Relaxed structures: W3MoS8

Biaxial strain was applied to W3MoS8 in the (0001) plane. Positive strain is tensile. The atoms and the rest of the lattice relaxed, so that the only stress is the imposed one.

W3MoS8 (P-6m2), +3% biaxial strain in the (0001) plane, relaxed in PBE+D3(BJ) (GPAW):
{"group": "P-6m2", "cell": {"a": 3.246, "c": 23.992}, "sites": [["Mo", "1b", 0, 0, 0.5], ["S", "2g", 0, 0, 0.1861], ["S", "2g", 0, 0, 0.3147], ["S", "2h", "1/3", "2/3", 0.0643], ["S", "2h", "1/3", "2/3", 0.436], ["W", "1a", 0, 0, 0], ["W", "2h", "1/3", "2/3", 0.2504]]}

W3MoS8 (P-6m2), +4.5% biaxial strain in the (0001) plane, relaxed in PBE+D3(BJ) (GPAW):
{"group": "P-6m2", "cell": {"a": 3.293, "c": 23.885}, "sites": [["Mo", "1b", 0, 0, 0.5], ["S", "2g", 0, 0, 0.1864], ["S", "2g", 0, 0, 0.3144], ["S", "2h", "1/3", "2/3", 0.064], ["S", "2h", "1/3", "2/3", 0.4363], ["W", "1a", 0, 0, 0], ["W", "2h", "1/3", "2/3", 0.2504]]}

W3MoS8 (P-6m2), +4.5% biaxial strain in the (0001) plane, other dimensions held, relaxed in PBE+D3(BJ) (GPAW):
{"group": "P-6m2", "cell": {"a": 3.293, "c": 24.221}, "sites": [["Mo", "1b", 0, 0, 0.5], ["S", "2g", 0, 0, 0.1872], ["S", "2g", 0, 0, 0.3135], ["S", "2h", "1/3", "2/3", 0.0632], ["S", "2h", "1/3", "2/3", 0.4371], ["W", "1a", 0, 0, 0], ["W", "2h", "1/3", "2/3", 0.2504]]}
